Relaxed structures: Ca2HfZrSb4

One point defect at a time was put into Ca2HfZrSb4: Ca vacancy (site 1 of 2); Hf-on-Ca antisite (site 1 of 2); Sb-on-Hf antisite. The perfect cell has 32 atoms. Its lattice was held, and the atoms relaxed.

A neutral Ca vacancy (site 1 of 2) in Ca2HfZrSb4 (P2/m), 32-atom cell, relaxed in r2SCAN:
{"group": "C2/m", "cell": {"a": 14.621, "b": 16.865, "c": 8.782, "beta": 123.74}, "sites": [["Ca", "2b", 0, 0.5, 0], ["Ca", "4g", 0, 0.2474, 0], ["Ca", "8j", 0.2459, 0.1234, 0.9998], ["Hf", "8j", 0.2498, 0.3753, 0.5001], ["Sb", "4i", 0.2436, 0, 0.7269], ["Sb", "4i", 0.2457, 0.5, 0.7236], ["Sb", "8j", 0.0072, 0.3736, 0.2737], ["Sb", "8j", 0.012, 0.121, 0.2727], ["Sb", "8j", 0.2425, 0.2495, 0.7254], ["Zr", "2c", 0, 0, 0.5], ["Zr", "2d", 0, 0.5, 0.5], ["Zr", "4h", 0, 0.2456, 0.5]]}

A neutral Ca vacancy (site 1 of 2) in Ca2HfZrSb4 (P2/m), 32-atom cell, relaxed in PBEsol:
{"group": "C2/m", "cell": {"a": 14.374, "b": 16.541, "c": 8.708, "beta": 123.5}, "sites": [["Ca", "2b", 0, 0.5, 0], ["Ca", "4g", 0, 0.2477, 0], ["Ca", "8j", 0.2457, 0.1234, 0.999], ["Hf", "8j", 0.2489, 0.3749, 0.4983], ["Sb", "4i", 0.2443, 0, 0.7287], ["Sb", "4i", 0.2481, 0.5, 0.7264], ["Sb", "8j", 0.0057, 0.373, 0.2728], ["Sb", "8j", 0.0121, 0.1189, 0.2686], ["Sb", "8j", 0.2427, 0.2497, 0.7273], ["Zr", "2c", 0, 0, 0.5], ["Zr", "2d", 0, 0.5, 0.5], ["Zr", "4h", 0, 0.244, 0.5]]}

A neutral Hf-on-Ca antisite (site 1 of 2) in Ca2HfZrSb4 (P2/m), 32-atom cell, relaxed in r2SCAN:
{"group": "C2/m", "cell": {"a": 14.621, "b": 16.865, "c": 8.782, "beta": 123.74}, "sites": [["Ca", "2b", 0, 0.5, 0], ["Ca", "4g", 0, 0.2509, 0], ["Ca", "8j", 0.2485, 0.3746, 0.9994], ["Hf", "2a", 0, 0, 0], ["Hf", "8j", 0.2492, 0.3749, 0.4999], ["Sb", "4i", 0.2426, 0, 0.7236], ["Sb", "4i", 0.2478, 0, 0.2618], ["Sb", "8j", 0.0074, 0.1195, 0.2592], ["Sb", "8j", 0.0093, 0.3733, 0.2779], ["Sb", "8j", 0.2423, 0.2493, 0.7245], ["Zr", "2c", 0, 0, 0.5], ["Zr", "2d", 0, 0.5, 0.5], ["Zr", "4h", 0, 0.2433, 0.5]]}

A neutral Hf-on-Ca antisite (site 1 of 2) in Ca2HfZrSb4 (P2/m), 32-atom cell, relaxed in PBEsol:
{"group": "C2/m", "cell": {"a": 14.374, "b": 16.541, "c": 8.708, "beta": 123.5}, "sites": [["Ca", "2b", 0, 0.5, 0], ["Ca", "4g", 0, 0.2507, 0], ["Ca", "8j", 0.2486, 0.3748, 0.9995], ["Hf", "2a", 0, 0, 0], ["Hf", "8j", 0.2492, 0.3748, 0.4996], ["Sb", "4i", 0.2429, 0, 0.725], ["Sb", "4i", 0.2485, 0, 0.2618], ["Sb", "8j", 0.0069, 0.1197, 0.2585], ["Sb", "8j", 0.0086, 0.373, 0.2766], ["Sb", "8j", 0.2428, 0.2496, 0.7265], ["Zr", "2c", 0, 0, 0.5], ["Zr", "2d", 0, 0.5, 0.5], ["Zr", "4h", 0, 0.242, 0.5]]}

A neutral Sb-on-Hf antisite in Ca2HfZrSb4 (P2/m), 32-atom cell, relaxed in r2SCAN:
{"group": "C2/m", "cell": {"a": 14.621, "b": 16.865, "c": 8.782, "beta": 123.74}, "sites": [["Ca", "2a", 0, 0, 0], ["Ca", "2b", 0, 0.5, 0], ["Ca", "4g", 0, 0.2457, 0], ["Ca", "8j", 0.2482, 0.3751, 0.9987], ["Hf", "2c", 0, 0, 0.5], ["Hf", "4h", 0, 0.2487, 0.5], ["Sb", "2d", 0, 0.5, 0.5], ["Sb", "4i", 0.2411, 0, 0.7267], ["Sb", "4i", 0.2471, 0.5, 0.7269], ["Sb", "8j", 0.0054, 0.124, 0.2745], ["Sb", "8j", 0.0107, 0.3705, 0.2731], ["Sb", "8j", 0.2407, 0.2509, 0.727], ["Zr", "8j", 0.2493, 0.1257, 0.5003]]}

A neutral Sb-on-Hf antisite in Ca2HfZrSb4 (P2/m), 32-atom cell, relaxed in PBEsol:
{"group": "C2/m", "cell": {"a": 14.374, "b": 16.541, "c": 8.708, "beta": 123.5}, "sites": [["Ca", "2a", 0, 0, 0], ["Ca", "2b", 0, 0.5, 0], ["Ca", "4g", 0, 0.2451, 0], ["Ca", "8j", 0.248, 0.3752, 0.9988], ["Hf", "2c", 0, 0, 0.5], ["Hf", "4h", 0, 0.2481, 0.5], ["Sb", "2d", 0, 0.5, 0.5], ["Sb", "4i", 0.2417, 0, 0.728], ["Sb", "4i", 0.2479, 0.5, 0.7283], ["Sb", "8j", 0.0047, 0.1238, 0.2726], ["Sb", "8j", 0.0107, 0.3702, 0.2718], ["Sb", "8j", 0.2414, 0.2512, 0.7285], ["Zr", "8j", 0.2487, 0.1258, 0.5004]]}
